Relaxed structures: Cs2PbSnBr6

In Cs2PbSnBr6, a fraction x of the Br atoms was replaced by Cl. Every composition used one cell of 10 atoms with 6 of these sites, and the atoms and the lattice relaxed.

Cs2PbSnBr4Cl2 (I4/mmm), unstable to distortion according to a learned potential, relaxed in PBEsol (GPAW):
{"group": "I4/mmm", "cell": {"a": 8.242, "c": 11.073}, "sites": [["Br", "8h", 0.2476, 0.2476, 0.5], ["Cl", "4e", 0, 0, 0.2531], ["Cs", "4d", 0, 0.5, 0.25], ["Pb", "2a", 0, 0, 0], ["Sn", "2b", 0, 0, 0.5]]}

Cs2PbSnBr2Cl4 (I4/mmm), unstable to distortion according to a learned potential, relaxed in PBEsol (GPAW):
{"group": "I4/mmm", "cell": {"a": 7.85, "c": 11.665}, "sites": [["Br", "4e", 0, 0, 0.2522], ["Cl", "8h", 0.2471, 0.2471, 0.5], ["Cs", "4d", 0, 0.5, 0.25], ["Pb", "2a", 0, 0, 0], ["Sn", "2b", 0, 0, 0.5]]}

Cs2PbSnBrCl5 (I4mm), unstable to distortion according to a learned potential, relaxed in PBEsol (GPAW):
{"group": "I4mm", "cell": {"a": 7.853, "c": 11.443}, "sites": [["Br", "2a", 0, 0, 0.2518], ["Cl", "2a", 0, 0, 0.7461], ["Cl", "8c", 0.2474, 0.2474, 0.5129], ["Cs", "4b", 0, 0.5, 0.2244], ["Pb", "2a", 0, 0, 0.9951], ["Sn", "2a", 0, 0, 0.5067]]}

Cs2PbSnCl6 (Fm-3m), unstable to distortion according to a learned potential, relaxed in PBEsol (GPAW):
{"group": "Fm-3m", "cell": {"a": 11.109}, "sites": [["Cl", "24e", 0, 0, 0.2527], ["Cs", "8c", 0.25, 0.25, 0.25], ["Pb", "4a", 0, 0, 0], ["Sn", "4b", 0, 0, 0.5]]}
